Os2AlInO8 (P-1)

Os2AlInO8 was built from RuAlO4 (P21/c) by replacing Ru by Os, then replacing 50% of the Al by In in an ordered pattern.

How was it computed?
Structure relaxed by r2SCAN in the program VASP. Relaxed separately: PBEsol (VASP) and the machine-learned potential MACE-MPA-0.

Computing times, on virtual CPUs of a shared Intel Xeon server
Method | k-points | One run
r2SCAN (VASP) | 6×7×6 | 19 min on 16 CPUs
PBEsol (VASP) | 6×7×6 | 3.5 min on 8 CPUs
SCAN+rVV10 (VASP) | 6×7×6 | 16 min on 8 CPUs
SCAN (VASP) | 6×7×6 | 32 min on 12 CPUs
HSE06 (VASP) | 4×4×4 | 2.4 h on 16 CPUs
MACE-MPA-0 | n/a | under 1 s on 1 CPU
One run is the wall time to compute the 12-atom cell from scratch, at fixed geometry with those k-points, plus any analysis of its bands, orbitals and charges, which differs between methods.

r2SCAN tends to overstate a metal's moments. r2SCAN often misses the gap of magnetic compounds like this one. Optical values are for the mean permittivity over polarisations, from direct transitions, broadened by 0.1 eV or more, and lack excitons, local fields and phonons. They have a k-mesh of their own (8×10×8), which can leave them a few per cent off. Free electrons have Gaussian fillings of 0.2 eV here, and an assumed damping of 0.1 eV. In tests on known metals, the reflectance of orange or red light was typically 5 points off, but up to 30 in coloured ones such as copper and gold. Where d or f shells are partly filled, semilocal DFT can put their empty levels several eV too low, or make an insulator a metal, and the spectrum is then far off. The spins were started parallel, and another order may lie lower.

Where are the atoms?
The crystal is triclinic (P-1). Its primitive cell in extended XYZ format, in Å:
12
Lattice="5.5141 -0.0044 0.1056 -0.0037 4.6158 0.001 -2.1229 0.0027 5.0848" pbc="T T T"
O -0.922 3.263 4.474
O 4.31 1.351 0.718
O 3.307 0.73 3.453
O 0.081 3.884 1.738
O 1.539 0.936 0.808
O 1.848 3.678 4.383
O 2.714 3.237 1.761
O 0.673 1.377 3.43
In -1.063 2.309 2.543
Al 0 0 0
Os 2.755 2.306 0.053
Os 1.696 -0.001 2.595

What does the calculation predict?
Property | Method and value
Formation energy (eV/atom) | r2SCAN gives −1.661, MACE-MPA-0 gives −1.628
Spin moment per atom (μB) | r2SCAN gives 0.15, PBEsol gives 0.10
Volume per atom (Å³) | r2SCAN gives 10.87, MACE-MPA-0 gives 11.12
Reflectance at 589 nm (%) | r2SCAN gives 18.5
Refractive index at 589 nm | r2SCAN gives 2.22

It has no band gap in r2SCAN, and the states at the Fermi level are mainly Os d and O p.

What is known of its stability?
At 0 K, MACE-MPA-0 finds no imaginary vibration in a supercell of 24 atoms. Its r2SCAN energy of mixing from OsAlO4 and OsInO4 in the P21/c structure is +12 meV/atom.